Relaxed structures: LuVO4

Biaxial strain was applied to LuVO4 in the (110) plane. Positive strain is tensile. The atoms and the rest of the lattice relaxed, so that the only stress is the imposed one.

LuVO4 (I41/a), -1.2% biaxial strain in the (110) plane, relaxed in r2SCAN (VASP):
{"group": "C2/c", "cell": {"a": 6.962, "b": 10.874, "c": 4.956, "beta": 133.98}, "sites": [["Lu", "4e", 0, 0.375, 0.25], ["O", "8f", 0.149, 0.2069, 0.6439], ["O", "8f", 0.2445, 0.4573, 0.8409], ["V", "4e", 0, 0.122, 0.75]]}

LuVO4 (I41/a), -1.2% biaxial strain in the (110) plane, relaxed in PBEsol (GPAW):
{"group": "C2/c", "cell": {"a": 6.928, "b": 10.816, "c": 4.932, "beta": 133.96}, "sites": [["Lu", "4e", 0, 0.375, 0.25], ["O", "8f", 0.1493, 0.2072, 0.6436], ["O", "8f", 0.2435, 0.4577, 0.8389], ["V", "4e", 0, 0.1218, 0.75]]}

LuVO4 (I41/a), -2.4% biaxial strain in the (110) plane, relaxed in r2SCAN (VASP):
{"group": "C2/c", "cell": {"a": 6.878, "b": 10.741, "c": 4.929, "beta": 132.91}, "sites": [["Lu", "4e", 0, 0.1252, 0.25], ["O", "8f", 0.1478, 0.2928, 0.644], ["O", "8f", 0.2452, 0.0419, 0.8369], ["V", "4e", 0, 0.3814, 0.75]]}

LuVO4 (I41/a), -2.4% biaxial strain in the (110) plane, relaxed in PBEsol (GPAW):
{"group": "C2/c", "cell": {"a": 6.844, "b": 10.685, "c": 4.905, "beta": 132.84}, "sites": [["Lu", "4e", 0, 0.1251, 0.25], ["O", "8f", 0.1477, 0.2925, 0.6438], ["O", "8f", 0.2441, 0.0414, 0.8339], ["V", "4e", 0, 0.3821, 0.75]]}

LuVO4 (I41/a), -3.6% biaxial strain in the (110) plane, relaxed in r2SCAN (VASP):
{"group": "C2/c", "cell": {"a": 6.794, "b": 10.609, "c": 4.9, "beta": 131.78}, "sites": [["Lu", "4e", 0, 0.1254, 0.25], ["O", "8f", 0.1466, 0.2926, 0.6446], ["O", "8f", 0.2464, 0.0412, 0.8312], ["V", "4e", 0, 0.3854, 0.75]]}

LuVO4 (I41/a), -3.6% biaxial strain in the (110) plane, relaxed in PBEsol (GPAW):
{"group": "C2/c", "cell": {"a": 6.76, "b": 10.554, "c": 4.879, "beta": 131.67}, "sites": [["Lu", "4e", 0, 0.3746, 0.25], ["O", "8f", 0.1463, 0.2075, 0.6446], ["O", "8f", 0.2454, 0.4594, 0.8269], ["V", "4e", 0, 0.1135, 0.75]]}

LuVO4 (I41/a), -3.6% biaxial strain in the (110) plane, other dimensions held, relaxed in r2SCAN (VASP):
{"group": "C2/c", "cell": {"a": 6.793, "b": 10.609, "c": 4.894, "beta": 133.95}, "sites": [["Lu", "4e", 0, 0.1248, 0.75], ["O", "8f", 0.1621, 0.2905, 0.6676], ["O", "8f", 0.2471, 0.0411, 0.6497], ["V", "4e", 0, 0.3701, 0.25]]}

LuVO4 (I41/a), -3.6% biaxial strain in the (110) plane, other dimensions held, relaxed in PBEsol (GPAW):
{"group": "C2/c", "cell": {"a": 6.76, "b": 10.554, "c": 4.87, "beta": 133.95}, "sites": [["Lu", "4e", 0, 0.1247, 0.25], ["O", "8f", 0.1637, 0.29, 0.17], ["O", "8f", 0.247, 0.0408, 0.1498], ["V", "4e", 0, 0.3697, 0.75]]}
